Relaxed structures: Fe3Co3AsP2

In Fe3Co3AsP2, every Co atom was replaced by Ni, Rh or Ir. Each began in the structure of Fe3Co3AsP2, and the atoms and the lattice relaxed within its symmetry.

Fe3Rh3AsP2 (Pm), held on the lattice of Fe3Co3AsP2, spin-polarized, relaxed in PBE (VASP):
{"group": "Pm", "cell": {"a": 5.823, "b": 3.447, "c": 5.844, "beta": 119.34}, "sites": [["As", "1a", 0.6811, 0, 0.3492], ["Fe", "1a", 0.0106, 0, 0.749], ["Fe", "1b", 0.0104, 0.5, 0.416], ["Fe", "1b", 0.3807, 0.5, 0.9701], ["P", "1a", 0.3197, 0, 0.6661], ["P", "1b", 0.0079, 0.5, 0.9923], ["Rh", "1a", 0.2523, 0, 0.2561], ["Rh", "1a", 0.7351, 0, 0.9941], ["Rh", "1b", 0.6021, 0.5, 0.6071]]}
